Relaxed structures: HfNi2Si2

Films of HfNi2Si2 with (100) faces were cut to different thicknesses. Each has the bulk's composition, and bare surfaces. The in-plane lattice was held at the bulk's, and all atoms relaxed.

The (100) surface of HfNi2Si2 (I4/mmm), 3.7 Å film, relaxed in PBEsol (GPAW):
10
Lattice="9.6188 0 0 0 3.7187 0 0 0 14.8555" pbc="T T F"
Si 1.3 1.859 6.23
Si 8.319 1.859 6.23
Ni 2.461 0 6.604
Ni 7.157 0 6.604
Hf 4.809 1.859 7.163
Hf 0 0 7.693
Ni 2.348 1.859 8.251
Ni 7.271 1.859 8.251
Si 3.509 0 8.626
Si 6.11 0 8.626

The (100) surface of HfNi2Si2 (I4/mmm), 5.6 Å film, relaxed in PBEsol (GPAW):
15
Lattice="9.6188 0 0 0 3.7187 0 0 0 16.7111" pbc="T T F"
Si 1.186 1.859 6.275
Si 8.432 1.859 6.275
Ni 2.351 0 6.583
Ni 7.268 0 6.583
Hf 4.809 1.859 6.789
Hf 0 0 8.356
Si 3.62 0 8.356
Si 5.999 0 8.356
Ni 2.255 1.859 8.356
Ni 7.364 1.859 8.356
Hf 4.809 1.859 9.922
Ni 2.351 0 10.128
Ni 7.268 0 10.128
Si 1.186 1.859 10.436
Si 8.432 1.859 10.436

The (100) surface of HfNi2Si2 (I4/mmm), 7.4 Å film, relaxed in PBEsol (GPAW):
20
Lattice="9.6188 0 0 0 3.7187 0 0 0 18.5666" pbc="T T F"
Si 1.196 1.859 6.271
Si 8.423 1.859 6.271
Ni 2.385 0 6.574
Ni 7.233 0 6.574
Hf 4.809 1.859 6.782
Hf 0 0 8.259
Ni 2.353 1.859 8.304
Ni 7.266 1.859 8.304
Si 3.656 0 8.404
Si 5.963 0 8.404
Si 1.153 1.859 10.163
Si 8.466 1.859 10.163
Ni 2.457 0 10.263
Ni 7.162 0 10.263
Hf 4.809 1.859 10.308
Hf 0 0 11.785
Ni 2.424 1.859 11.993
Ni 7.195 1.859 11.993
Si 3.613 0 12.295
Si 6.005 0 12.295
